Monoclinic In3BP2Sb2 from first principles

In3BP2Sb2 was derived from In3GaP2Sb2 (Cm; itself made from InP by substitution) by replacing Ga by B.

How was it computed?
VASP relaxed the cell in r2SCAN, with PBE PAW potentials (B, P, In_d, Sb), a 520 eV cutoff, Gaussian smearing of 0.02 eV. A copy was also relaxed with PBEsol (VASP) and the machine-learned potential PET-MAD-S 1.6+D3(BJ).

Computing times, on virtual CPUs of a shared Intel Xeon server
Method | k-points | One run
r2SCAN (VASP) | 7×7×4 | 3.8 min on 4 CPUs
PBEsol (VASP) | 7×7×4 | 5.8 min on 1 CPU
TASK (VASP) | 7×7×4 | 34 min on 2 CPUs
M06-SX (VASP) | 4×4×2 | 3.7 min on 16 CPUs
PET-MAD-S 1.6+D3(BJ) | n/a | under 1 s on 1 CPU
One run is the wall time to compute the 8-atom cell from scratch, at fixed geometry with those k-points, plus any analysis of its bands, orbitals and charges, which differs between methods.

A machine-learned potential finds that this structure, once disturbed, distorts and gains at least 64 meV per atom. The formation energy's elemental references include orthorhombic P.

Where are the atoms?
The crystal is monoclinic (Cm). Its primitive cell in fractional coordinates:
a, b, c = 7.285, 7.285, 7.323 Å; α, β, γ = 99.11°, 99.11°, 32.54°
P 0.6968 0.6968 0.5737
P 0.4497 0.4497 0.8496
B 0.9899 0.9899 0.979
In 0.7407 0.7407 0.258
In 0.5113 0.5113 0.5291
In 0.2654 0.2654 0.7526
Sb 0.1552 0.1552 0.0378
Sb 0.9412 0.9412 0.2703

B has 2 P at 2.28 and 2 Sb at 2.28 to 2.34 Å.

What does the calculation predict?
Formation energy (eV/atom): r2SCAN gives 0.043, PBEsol gives 0.153, PET-MAD-S 1.6+D3(BJ) gives 0.049
Volume per atom (Å³): r2SCAN gives 25.77, PBEsol gives 25.19, PET-MAD-S 1.6+D3(BJ) gives 25.14

It has no band gap in r2SCAN.

What is known of its stability?
At 0 K, PET-MAD-S 1.6+D3(BJ) finds it unstable against strain. In r2SCAN it is unstable against its elements.